Relaxed structures: CsRb2CdF5

Biaxial strain was applied to CsRb2CdF5 in the (100) plane. Positive strain is tensile. Indices refer to the conventional cell of the ordered crystal (Immm). The atoms and the rest of the lattice relaxed, so that the only stress is the imposed one.

CsRb2CdF5 (Immm), relaxed in HSE06 (VASP):
{"group": "Immm", "cell": {"a": 4.439, "b": 6.618, "c": 13.187}, "sites": [["Cd", "2c", 0, 0, 0.5], ["Cs", "2a", 0, 0, 0], ["F", "2d", 0, 0.5, 0], ["F", "8l", 0, 0.2328, 0.3751], ["Rb", "4j", 0, 0.5, 0.2143]]}

CsRb2CdF5 (Immm), -0.75% biaxial strain in the (100) plane, relaxed in HSE06 (VASP):
{"group": "Immm", "cell": {"a": 4.458, "b": 6.568, "c": 13.089}, "sites": [["Cd", "2c", 0, 0, 0.5], ["Cs", "2a", 0, 0, 0], ["F", "2d", 0, 0.5, 0], ["F", "8l", 0, 0.2338, 0.3747], ["Rb", "4j", 0, 0.5, 0.2141]]}

CsRb2CdF5 (Immm), -0.75% biaxial strain in the (100) plane, relaxed in PBEsol (VASP):
{"group": "Immm", "cell": {"a": 4.418, "b": 6.433, "c": 12.959}, "sites": [["Cd", "2c", 0, 0, 0.5], ["Cs", "2a", 0, 0, 0], ["F", "2d", 0, 0.5, 0], ["F", "8l", 0, 0.2371, 0.374], ["Rb", "4j", 0, 0.5, 0.2126]]}

CsRb2CdF5 (Immm), -0.75% biaxial strain in the (100) plane, relaxed in r2SCAN (VASP):
{"group": "Immm", "cell": {"a": 4.425, "b": 6.47, "c": 13.028}, "sites": [["Cd", "2c", 0, 0, 0.5], ["Cs", "2a", 0, 0, 0], ["F", "2d", 0, 0.5, 0], ["F", "8l", 0, 0.2361, 0.3745], ["Rb", "4j", 0, 0.5, 0.2131]]}

CsRb2CdF5 (Immm), -1.5% biaxial strain in the (100) plane, relaxed in HSE06 (VASP):
{"group": "Immm", "cell": {"a": 4.478, "b": 6.519, "c": 12.99}, "sites": [["Cd", "2c", 0, 0, 0.5], ["Cs", "2a", 0, 0, 0], ["F", "2d", 0, 0.5, 0], ["F", "8l", 0, 0.2347, 0.3744], ["Rb", "4j", 0, 0.5, 0.2139]]}

CsRb2CdF5 (Immm), -1.5% biaxial strain in the (100) plane, relaxed in PBEsol (VASP):
{"group": "Immm", "cell": {"a": 4.437, "b": 6.385, "c": 12.861}, "sites": [["Cd", "2c", 0, 0, 0.5], ["Cs", "2a", 0, 0, 0], ["F", "2d", 0, 0.5, 0], ["F", "8l", 0, 0.2381, 0.3737], ["Rb", "4j", 0, 0.5, 0.2123]]}

CsRb2CdF5 (Immm), -1.5% biaxial strain in the (100) plane, relaxed in r2SCAN (VASP):
{"group": "Immm", "cell": {"a": 4.445, "b": 6.421, "c": 12.93}, "sites": [["Cd", "2c", 0, 0, 0.5], ["Cs", "2a", 0, 0, 0], ["F", "2d", 0, 0.5, 0], ["F", "8l", 0, 0.2371, 0.3741], ["Rb", "4j", 0, 0.5, 0.2127]]}

CsRb2CdF5 (Immm), -2.25% biaxial strain in the (100) plane, relaxed in HSE06 (VASP):
{"group": "Immm", "cell": {"a": 4.499, "b": 6.469, "c": 12.891}, "sites": [["Cd", "2c", 0, 0, 0.5], ["Cs", "2a", 0, 0, 0], ["F", "2d", 0, 0.5, 0], ["F", "8l", 0, 0.2357, 0.3741], ["Rb", "4j", 0, 0.5, 0.2135]]}

CsRb2CdF5 (Immm), -2.25% biaxial strain in the (100) plane, relaxed in PBEsol (VASP):
{"group": "Immm", "cell": {"a": 4.458, "b": 6.336, "c": 12.763}, "sites": [["Cd", "2c", 0, 0, 0.5], ["Cs", "2a", 0, 0, 0], ["F", "2d", 0, 0.5, 0], ["F", "8l", 0, 0.2391, 0.3734], ["Rb", "4j", 0, 0.5, 0.2119]]}

CsRb2CdF5 (Immm), -2.25% biaxial strain in the (100) plane, relaxed in r2SCAN (VASP):
{"group": "Immm", "cell": {"a": 4.466, "b": 6.372, "c": 12.831}, "sites": [["Cd", "2c", 0, 0, 0.5], ["Cs", "2a", 0, 0, 0], ["F", "2d", 0, 0.5, 0], ["F", "8l", 0, 0.2381, 0.3738], ["Rb", "4j", 0, 0.5, 0.2123]]}

CsRb2CdF5 (Immm), -2.25% biaxial strain in the (100) plane, other dimensions held, relaxed in HSE06 (VASP):
{"group": "Immm", "cell": {"a": 4.439, "b": 6.469, "c": 12.891}, "sites": [["Cd", "2c", 0, 0, 0.5], ["Cs", "2a", 0, 0, 0], ["F", "2d", 0, 0.5, 0], ["F", "8l", 0, 0.2364, 0.3741], ["Rb", "4j", 0, 0.5, 0.2138]]}

CsRb2CdF5 (Immm), -2.25% biaxial strain in the (100) plane, other dimensions held, relaxed in PBEsol (VASP):
{"group": "Immm", "cell": {"a": 4.399, "b": 6.336, "c": 12.763}, "sites": [["Cd", "2c", 0, 0, 0.5], ["Cs", "2a", 0, 0, 0], ["F", "2d", 0, 0.5, 0], ["F", "8l", 0, 0.2398, 0.3734], ["Rb", "4j", 0, 0.5, 0.2122]]}

CsRb2CdF5 (Immm), -2.25% biaxial strain in the (100) plane, other dimensions held, relaxed in r2SCAN (VASP):
{"group": "Immm", "cell": {"a": 4.407, "b": 6.372, "c": 12.831}, "sites": [["Cd", "2c", 0, 0, 0.5], ["Cs", "2a", 0, 0, 0], ["F", "2d", 0, 0.5, 0], ["F", "8l", 0, 0.2387, 0.3738], ["Rb", "4j", 0, 0.5, 0.2126]]}
